Relaxed structures: BaHBr2

In BaHBr2, a fraction x of the Br atoms was replaced by Cl. Every composition used one cell of 8 atoms with 4 of these sites, and the atoms and the lattice relaxed.

BaHBr2 (P2/m), relaxed in optPBE-vdW (VASP):
{"group": "P2/m", "cell": {"a": 5.488, "b": 5.527, "c": 7.803, "beta": 90.6}, "sites": [["Ba", "1a", 0, 0, 0], ["Ba", "1h", 0.5, 0.5, 0.5], ["Br", "2m", 0.4969, 0, 0.7515], ["Br", "2n", 0.001, 0.5, 0.7535], ["H", "2m", 0.0527, 0, 0.5306]]}

Ba2H2Br3Cl (Pm), relaxed in PBEsol (VASP):
{"group": "Pm", "cell": {"a": 5.278, "b": 5.374, "c": 7.538, "beta": 90.88}, "sites": [["Ba", "1a", 0.9984, 0, 0.9909], ["Ba", "1b", 0.4983, 0.5, 0.5038], ["Br", "1a", 0.5036, 0, 0.2486], ["Br", "1b", 0.002, 0.5, 0.7531], ["Br", "1b", 0.9965, 0.5, 0.2444], ["Cl", "1a", 0.495, 0, 0.7477], ["H", "1a", 0.0621, 0, 0.5358], ["H", "1a", 0.9441, 0, 0.4757]]}

BaHBrCl (Pm), relaxed in PBEsol (VASP):
{"group": "Pm", "cell": {"a": 5.233, "b": 5.292, "c": 7.458, "beta": 90.98}, "sites": [["Ba", "1a", 0.9983, 0, 0.9987], ["Ba", "1b", 0.4959, 0.5, 0.4988], ["Br", "1a", 0.5045, 0, 0.248], ["Br", "1b", 0.0005, 0.5, 0.7548], ["Cl", "1a", 0.4943, 0, 0.7483], ["Cl", "1b", 0.9971, 0.5, 0.2478], ["H", "1a", 0.0618, 0, 0.5344], ["H", "1a", 0.9476, 0, 0.4691]]}

BaHBrCl (Pm), relaxed in optPBE-vdW (VASP):
{"group": "Pm", "cell": {"a": 5.354, "b": 5.401, "c": 7.62, "beta": 90.78}, "sites": [["Ba", "1a", 0.9985, 0, 0.9991], ["Ba", "1b", 0.4973, 0.5, 0.4992], ["Br", "1a", 0.5031, 0, 0.2463], ["Br", "1b", 0.0007, 0.5, 0.7557], ["Cl", "1a", 0.4961, 0, 0.7488], ["Cl", "1b", 0.9981, 0.5, 0.2486], ["H", "1a", 0.0574, 0, 0.5324], ["H", "1a", 0.9489, 0, 0.4699]]}

Ba2H2BrCl3 (Pm), relaxed in PBEsol (VASP):
{"group": "Pm", "cell": {"a": 5.149, "b": 5.24, "c": 7.358, "beta": 90.91}, "sites": [["Ba", "1a", 0.0007, 0, 0.9908], ["Ba", "1b", 0.5008, 0.5, 0.5062], ["Br", "1b", 0.9972, 0.5, 0.2429], ["Cl", "1a", 0.4956, 0, 0.7493], ["Cl", "1a", 0.5047, 0, 0.2502], ["Cl", "1b", 0.0032, 0.5, 0.7519], ["H", "1a", 0.0584, 0, 0.5361], ["H", "1a", 0.9394, 0, 0.4726]]}

BaHCl2 (P2/m), relaxed in PBEsol (VASP):
{"group": "P2/m", "cell": {"a": 5.099, "b": 5.15, "c": 7.263, "beta": 90.88}, "sites": [["Ba", "1a", 0, 0, 0], ["Ba", "1h", 0.5, 0.5, 0.5], ["Cl", "2m", 0.4951, 0, 0.7505], ["Cl", "2n", 0.0021, 0.5, 0.7539], ["H", "2m", 0.0586, 0, 0.5334]]}
